MgAuP (Pnma)

This crystal was modelled from MgCuP (Pnma) by replacing Cu by Au.

Method
The geometry is from PBE (VASP, 520 eV cutoff) under symmetry constraints. Values from the machine-learned potential MACE-MPA-0 follow a separate relaxation.

Computing times, on virtual CPUs of a shared server
Method | k-points | One run
PBE (VASP) | 4×7×4 | 3.6 min on 1 CPU
r2SCAN (VASP) | 4×7×4 | 4.9 min on 6 CPUs
HSE06 (VASP) | 3×4×2 | 6.9 min on 8 CPUs
MACE-MPA-0 | n/a | under 1 s on 1 CPU
One run is the wall time to compute the 12-atom cell from scratch, at fixed geometry with those k-points, plus any analysis of its bands, orbitals and charges, which differs between methods.

A machine-learned potential finds that this structure, once disturbed, distorts and gains at least 78 meV per atom. The density of states is a broadened average over interpolated bands, and can be 20% or more from the value at the Fermi level itself. The formation energy's elemental references include orthorhombic P.

Properties
Property | Method and value
Formation energy (eV/atom) | PBE gives −0.320, MACE-MPA-0 gives −0.304
Volume per atom (Å³) | PBE gives 17.94, MACE-MPA-0 gives 17.81
Density of states within 0.4 eV of E_F (states/eV per atom) | PBE gives 0.16
Highest phonon at Γ (cm⁻¹) | PBE gives 323, MACE-MPA-0 gives 287

It has no band gap in PBE.

Stability
At 0 K, PBE finds it unstable, with imaginary vibration at the zone centre (down to 33i cm⁻¹).

Structure
The crystal is orthorhombic, Pnma (No. 62), with a = 7.193 Å, b = 3.931 Å, c = 7.615 Å. Its sites are Mg 4c (0.048, 1/4, 0.316); P 4c (0.216, 1/4, 0.635); Au 4c (0.167, 1/4, 0.954).